Crystal record: GaBN2 (Pmma)

This crystal was derived from AlBN2 (Pmma; itself made from BN by substitution) by replacing Al by Ga.

Method
The geometry is from r2SCAN+rVV10 (VASP, 520 eV cutoff) under symmetry constraints. Single-point runs followed with the hybrid PBE0@PBE (GPAW) and LDA (ABINIT). Values from rev-vdW-DF2 (VASP) follow a separate relaxation.

Computing times, on virtual CPUs of a shared Intel Xeon server
Method | k-points | One run
r2SCAN+rVV10 (VASP) | 6×13×7 | not given
rev-vdW-DF2 (VASP) | 6×13×7 | not given
LDA (ABINIT) | 6×13×7 | 5.3 min on 6 CPUs
PBE0@PBE (GPAW) | 3×7×4 | not given
One run is the wall time to compute the 8-atom cell from scratch, at fixed geometry with those k-points, plus any analysis of its bands, orbitals and charges, which differs between methods.

A machine-learned potential finds that this structure, once disturbed, distorts and gains at least 231 meV per atom.

Structure
data_GaBN2
_symmetry_space_group_name_H-M 'Pmma'
_symmetry_Int_Tables_number 51
_cell_length_a 6.652
_cell_length_b 2.765
_cell_length_c 5.061
_cell_angle_alpha 90
_cell_angle_beta 90
_cell_angle_gamma 90
loop_
_atom_site_label
_atom_site_fract_x
_atom_site_fract_y
_atom_site_fract_z
B1 0.25 0.5 0.4159
N1 0.25 0.5 0.1352
N2 0.25 0 0.55
Ga1 0.75 0 0.0894

Ga has 3 N at 1.79 to 1.82 Å; B has 3 N at 1.42 to 1.54 Å.

Properties
Property | Method and value
Band gap (eV) | r2SCAN+rVV10 gives 2.60, PBE0@PBE gives 4.39, rev-vdW-DF2 gives 2.24, LDA gives 2.34
Formation energy (eV/atom) | r2SCAN+rVV10 gives −0.579, rev-vdW-DF2 gives −0.505
Volume per atom (Å³) | r2SCAN+rVV10 gives 11.64, rev-vdW-DF2 gives 11.88
Harmonic-mean electron mass (m_e) | r2SCAN+rVV10 gives 0.478, rev-vdW-DF2 gives 0.483
Highest TO phonon at Γ (cm⁻¹) | rev-vdW-DF2 gives 1274

In r2SCAN+rVV10 the gap is direct; the valence edge is mainly N p.

Stability
At 0 K, rev-vdW-DF2 finds it unstable, with imaginary vibration at the zone centre (down to 45i cm⁻¹).